Crystal record: BaAgSi (P63/mmc)

This crystal was built from BaCuSi (P63/mmc) by replacing Cu by Ag.

Our DFT code relaxed the cell in r2SCAN, with our DFT code's soft PAW datasets, plane waves to 500 eV, Gaussian smearing of 0.1 eV. A copy was also relaxed with the hybrid HSE06 (our DFT code).

Computing times, on virtual CPUs of a shared AMD EPYC server
Method | k-points | One run
r2SCAN (our DFT code) | 10×10×4 | 66 s on 1 CPU
r2SCAN+SOC (our DFT code) | 10×10×4 | 78 s on 1 CPU
HSE06 (our DFT code) | 8×8×3 | 55 s on 4 CPUs
HSE12s+SOC (our DFT code) | 8×8×3 | 3.1 min on 12 CPUs
One run is the wall time to compute the 6-atom cell from scratch, at fixed geometry with those k-points, plus any analysis of its bands, orbitals and charges, which differs between methods.

The plasma energy is the unscreened one, from the bands' slopes on the Fermi surface, which was sampled on a fine grid of its own, and not on the k-mesh. It is not the plasmon's energy, which is shifted by transitions between bands. Among metals that have been measured, Drude fits to optical data mostly come within 10% of such values for simple and noble metals. They are up to about 40% lower for transition metals and their compounds, and lower still for strongly correlated ones. The mean over directions is a root mean square, and can be far from the value in any one direction: here the values in the basal plane and along c differ by a factor of up to 3.0. The resistivity is only the part that phonons cause in a perfect, ordered crystal, by the Boltzmann equation with harmonic phonons and no thermal expansion. In tests, half of 74 compounds measured 1.1 to 2 times r2SCAN's value, or 1.2 to 2.1 times PBEsol's, in part from their defects. A quarter measured more, carbides often several times as much, and a few about a third less than was computed. The mean over directions is the inverse of the mean conductivity, and is near a polycrystal's value. HSE06 tends to make a metal's bands too wide and its moments too large, so a GGA is often nearer to measurement.

Hexagonal, P63/mmc (No. 194), with a = 4.432 Å, c = 9.897 Å
Si 2d (2/3, 1/3, 1/4)
Ag 2c (1/3, 2/3, 1/4)
Ba 2a (0, 0, 0)

Property | r2SCAN | HSE06
Formation energy (eV/atom) | −0.335 | −0.269
Volume per atom (Å³) | 28.05 | 28.31
Resistivity from phonons at 300 K (mean over directions), in μΩ cm | 31.9 | n/a
Drude plasma energy (mean over directions), in eV | 4.31 | n/a

It has no band gap in r2SCAN. It has none in HSE06 or HSE12s+SOC either. Local-orbital BLYP in the program SIESTA disagrees on the volume per atom, giving 30.49 Å³.

At 0 K, r2SCAN finds no imaginary vibration in a supercell of 192 atoms.